Crystal record: ScFe2In (Fm-3m)

ScFe2In was built from MnCu2Ga (Fm-3m) by replacing Cu by Fe, then replacing Ga by In, then replacing Mn by Sc.

How was it computed?
VASP relaxed the cell in PBEsol, with PBE PAW potentials (Sc_sv, Fe, In_d), a 500 eV cutoff, Gaussian smearing of 0.1 eV. That geometry also served for the hybrid HSE06 (our DFT code). A copy was also relaxed with the machine-learned potential SevenNet-0.

Computing times, on virtual CPUs of a shared AMD EPYC server
Method | k-points | One run
PBEsol (VASP) | 10×10×10 | not given
r2SCAN (our DFT code) | 10×10×10 | 19 s on 1 CPU
v2-sregTM (VASP) | 10×10×10 | not given
HSE06 (our DFT code) | 8×8×8 | 35 s on 6 CPUs
HSE03 (our DFT code) | 8×8×8 | 45 s on 6 CPUs
RPA@PBEsol (VASP) | n/a | not given
SevenNet-0 | n/a | under 1 s on 1 CPU
PBEsol+DMFT (w2dynamics) | 16×16×16 | not given
One run is the wall time to compute the 4-atom cell from scratch, at fixed geometry with those k-points, plus any analysis of its bands, orbitals and charges, which differs between methods. The RPA's time for a cell covers about twenty starts of its program, on the primitive cell and several k-meshes, which count as one run. DMFT's k-points and times are for primitive cells, which can have fewer atoms, and one run covers its bands and all the iterations of its loop.

A machine-learned potential finds that this structure, once disturbed, distorts and gains at least 100 meV per atom. HSE06 tends to make a metal's bands too wide and its moments too large, so a GGA is often nearer to measurement. The density of states is a broadened average over interpolated bands, and can be 20% or more from the value at the Fermi level itself. Bulk ScFe2In was computed with parallel spins. At its relaxed geometry under PBEsol, the lower of two antiparallel starts ends about 40 meV per magnetic atom higher, and no other order was tried.

Where are the atoms?
The crystal is cubic (Fm-3m). Its primitive cell in POSCAR format:
ScFe2In
1.0
0 3.1166 3.1166
3.1166 0 3.1166
3.1166 3.1166 0
Sc Fe In
1 2 1
Direct
0 0 0
0.25 0.25 0.25
0.75 0.75 0.75
0.5 0.5 0.5

What does the calculation predict?
Method | Formation energy (eV/atom) | Spin moment per atom (μB) | Volume per atom (Å³) | Density of states at E_F (states/eV per atom)
PBEsol | 0.025 | 0.81 | 15.14 | 1.74
HSE06 | n/a | 1.33 | n/a | 0.74
SevenNet-0 | −0.051 | n/a | 15.56 | n/a

It has no band gap in PBEsol, and the states at the Fermi level are mainly Fe d. It has none in HSE06 or HSE03 either. LDA in our DFT code disagrees on the spin moment per atom, giving 0.47 μB. Dynamical mean-field theory (PBEsol+DMFT in w2dynamics; U = 6.6 eV and J = 0.82 eV on Fe d) describes the paramagnet at 600 K. Such results depend on U and J. The paramagnet is a metal whose quasiparticles are damped, so its mass enhancement is rough. It has a mass enhancement of 2.5 and unscreened d moments of up to 1.3 μB.

What is known of its stability?
At 0 K, PBEsol in our DFT code finds no imaginary vibration at the zone centre, though r2SCAN in our DFT code finds it unstable, with imaginary vibration at the zone centre (down to 320i cm⁻¹). In PBEsol it is unstable against its elements. The RPA's numerical error is about 5 meV per atom in a crystal with a clear gap and 15 in one without (40 in a magnetic metal), or at times three times that, so it doesn't resolve smaller differences. Its formation energies count from magnetic elements whose own energies can be 0.1 to 0.2 eV per atom off. In RPA@PBEsol (VASP), at the PBEsol geometry and so with some strain energy, this crystal's formation energy from the elements is 0.047 eV/atom.